TiSn3C4 (P3m1)

This crystal was built from TiSi3C4 (P3m1; itself made from SiC by substitution) by replacing Si by Sn.

How was it computed?
We optimised the atoms and lattice with plane-wave r2SCAN in VASP, keeping the symmetry. We then ran the hybrid HSE06 (VASP) on the result.

Computing times, on virtual CPUs of a shared Intel Xeon server
Method | k-points | One run
r2SCAN (VASP) | 9×9×3 | not given
rSCAN (VASP) | 9×9×3 | not given
LC-ωPBE (VASP) | 5×5×2 | not given
HSE06 (VASP) | 5×5×2 | not given
PBEsol+DMFT (w2dynamics) | 14×14×4 | 5.7 min on 8 CPUs
One run is the wall time to compute the 8-atom cell from scratch, at fixed geometry with those k-points, plus any analysis of its bands, orbitals and charges, which differs between methods. DMFT's k-points and times are for primitive cells, which can have fewer atoms, and one run covers its bands and all the iterations of its loop.

The formation energy's elemental references include diamond-cubic C. A mobility here is the drift mobility that phonons alone allow, with no impurities, defects or alloy disorder; a Hall mobility can be 0.6 to 2 times that. It is from the Boltzmann equation at the r2SCAN geometry, with bands fitted to a separate HSE06 run and spin–orbit coupling added. The phonons and couplings are PBEsol's, as the program for them takes no meta-GGA. The phonons are adjusted to match the speeds of sound and zone-centre vibrations of r2SCAN (VASP), and PBEsol's permittivity is lowered by a rule tuned to measured ones. In tests with r2SCAN the mobility was 0.7 to 1.2 times the highest measured one for the purest crystals (Si, Ge, GaAs and InP). Across 33 crystals this ratio was typically 1.3, as it was with PBEsol, and between 0.8 and 5 in four cases out of five. A change of under about 10% can be numerical.

Where are the atoms?
The crystal is trigonal (P3m1). Its primitive cell in JSON:
{"lattice_angstrom": [[3.527, 0.0, 0.0], [-1.7635, 3.0545, 0.0], [0.0, 0.0, 11.4079]], "species": ["C", "C", "C", "C", "Sn", "Sn", "Sn", "Ti"], "fractional": [[0.0, 0.0, 0.7605], [0.6667, 0.3333, 0.2471], [0.3333, 0.6667, 0.504], [0.3333, 0.6667, 0.9868], [0.6667, 0.3333, 0.4388], [0.3333, 0.6667, 0.6964], [0.3333, 0.6667, 0.1803], [0.0, 0.0, 0.9382]]}

What does the calculation predict?
Band gap (eV): r2SCAN gives 1.03, HSE06 gives 1.50
Formation energy (eV/atom): r2SCAN gives 0.463
Volume per atom (Å³): r2SCAN gives 15.36
Electron mobility at 300 K (mean over directions), in cm²/(V s): r2SCAN gives 159

In r2SCAN the gap is indirect; the valence edge is mainly C p; the conduction edge is mainly Ti d. LC-ωPBE typically makes a semiconductor's gap 4.5 eV too wide. The hybrid LC-ωPBE in the program VASP disagrees on the band gap, giving 5.99 eV. LDA in the program VASP disagrees on the formation energy, giving 0.596 eV/atom. LMBJ in the program VASP has no result, as it failed a test of convergence. Dynamical mean-field theory (PBEsol+DMFT in w2dynamics; U = 3.7 eV and J = 0.57 eV on Ti d) describes the paramagnet at 600 K. Such results depend on U and J, and a gap is typically 0.6 eV off. The paramagnet is an insulator, whose states are 5% Ti d just below the gap and 68% just above. It has a gap of about 1.0 eV and no large unscreened d moment.

What is known of its stability?
At 0 K, r2SCAN finds no imaginary vibration at the zone centre. In r2SCAN it is unstable against its elements.